Relaxed structures: CdZn2SeTe2

Films of CdZn2SeTe2 with (11-20) faces were cut to different thicknesses. Each has the bulk's composition, and bare surfaces. Indices refer to the conventional cell of the ordered crystal (P3m1). The in-plane lattice was held at the bulk's, and all atoms relaxed.

CdZn2SeTe2 (P3m1), relaxed in PBEsol (GPAW):
{"group": "P3m1", "cell": {"a": 4.273, "c": 10.562}, "sites": [["Cd", "1c", "2/3", "1/3", 0.1727], ["Se", "1a", 0, 0, 0.7498], ["Te", "1b", "1/3", "2/3", 0.0608], ["Te", "1c", "2/3", "1/3", 0.4346], ["Zn", "1a", 0, 0, 0.5187], ["Zn", "1b", "1/3", "2/3", 0.8134]]}

The (11-20) surface of CdZn2SeTe2 (P3m1), 4.3 Å film, relaxed in PBEsol (GPAW):
12
Lattice="10.562 0 0 0 7.4003 0 0 0 15.1371" pbc="T T F"
Te 9.982 1.133 6.063
Te 6.157 5.873 6.243
Se 2.758 3.538 6.559
Zn 1.711 1.467 7.207
Cd 8.705 6.37 7.21
Zn 5.013 3.82 7.323
Zn 5.013 0.12 7.815
Cd 8.705 2.67 7.927
Zn 1.711 5.167 7.93
Se 2.758 7.238 8.578
Te 6.157 2.173 8.894
Te 9.982 4.833 9.074

The (11-20) surface of CdZn2SeTe2 (P3m1), 6.4 Å film, relaxed in PBEsol (GPAW):
18
Lattice="10.562 0 0 0 7.4003 0 0 0 17.2742" pbc="T T F"
Te 9.939 1.303 6.12
Te 5.921 6.149 6.311
Se 2.677 3.612 6.568
Cd 8.609 6.409 6.809
Zn 5 3.869 7.038
Zn 1.76 1.441 7.081
Te 6.213 2.237 8.637
Cd 9.062 2.192 8.637
Zn 2.016 4.763 8.637
Te 9.939 4.838 8.637
Se 2.721 7.232 8.637
Zn 5.214 7.174 8.637
Zn 1.76 1.441 10.193
Zn 5 3.869 10.236
Cd 8.609 6.409 10.465
Se 2.677 3.612 10.706
Te 5.921 6.149 10.963
Te 9.939 1.303 11.154

The (11-20) surface of CdZn2SeTe2 (P3m1), 8.5 Å film, relaxed in PBEsol (GPAW):
24
Lattice="10.562 0 0 0 7.4003 0 0 0 19.4112" pbc="T T F"
Te 9.999 1.252 5.99
Te 5.937 6.145 6.256
Se 2.64 3.632 6.632
Cd 8.601 6.468 6.896
Zn 4.949 3.939 7.132
Zn 1.717 1.466 7.194
Cd 8.913 2.313 8.309
Zn 5.184 7.26 8.489
Zn 1.971 4.851 8.619
Te 6.124 2.315 8.726
Te 9.902 4.878 8.715
Se 2.715 7.283 8.732
Te 9.902 1.178 10.696
Se 2.715 3.583 10.679
Te 6.124 6.015 10.685
Zn 1.971 1.151 10.792
Zn 5.184 3.56 10.922
Cd 8.913 6.013 11.102
Zn 1.717 5.166 12.217
Zn 4.949 0.239 12.279
Cd 8.601 2.768 12.515
Se 2.64 7.332 12.78
Te 5.937 2.445 13.155
Te 9.999 4.952 13.422
